Relaxed structures: Al2AsSb

A uniaxial stress strained Al2AsSb along [110]. Positive strain is tensile. Indices refer to the conventional cell of the ordered crystal (P-4m2). On the cubic axes of the simpler crystal in which As and Sb aren't told apart, [110] is of the type <100>. The atoms and the rest of the lattice relaxed, so that the only stress is the imposed one.

Al2AsSb (P-4m2), -2% uniaxial strain along [110], relaxed in PBEsol (Quantum ESPRESSO):
{"group": "C222", "cell": {"a": 5.799, "b": 5.957, "c": 5.959}, "sites": [["Al", "4k", 0.25, 0.25, 0.7686], ["As", "2b", 0, 0.5, 0], ["Sb", "2d", 0, 0, 0.5]]}

Al2AsSb (P-4m2), -1% uniaxial strain along [110], relaxed in PBEsol (Quantum ESPRESSO):
{"group": "C222", "cell": {"a": 5.858, "b": 5.937, "c": 5.938}, "sites": [["Al", "4k", 0.25, 0.25, 0.7687], ["As", "2b", 0, 0.5, 0], ["Sb", "2d", 0, 0, 0.5]]}

Al2AsSb (P-4m2), +1% uniaxial strain along [110], relaxed in PBEsol (Quantum ESPRESSO):
{"group": "C222", "cell": {"a": 5.898, "b": 5.976, "c": 5.898}, "sites": [["Al", "4k", 0.25, 0.25, 0.2313], ["As", "2b", 0, 0.5, 0], ["Sb", "2d", 0, 0, 0.5]]}

Al2AsSb (P-4m2), +2% uniaxial strain along [110], relaxed in PBEsol (Quantum ESPRESSO):
{"group": "C222", "cell": {"a": 5.879, "b": 6.035, "c": 5.879}, "sites": [["Al", "4k", 0.25, 0.25, 0.2312], ["As", "2b", 0, 0.5, 0], ["Sb", "2d", 0, 0, 0.5]]}

Al2AsSb (P-4m2), +2% uniaxial strain along [110], other dimensions held, relaxed in PBEsol (Quantum ESPRESSO):
{"group": "C222", "cell": {"a": 5.917, "b": 6.035, "c": 5.918}, "sites": [["Al", "4k", 0.25, 0.25, 0.2314], ["As", "2b", 0, 0.5, 0], ["Sb", "2d", 0, 0, 0.5]]}
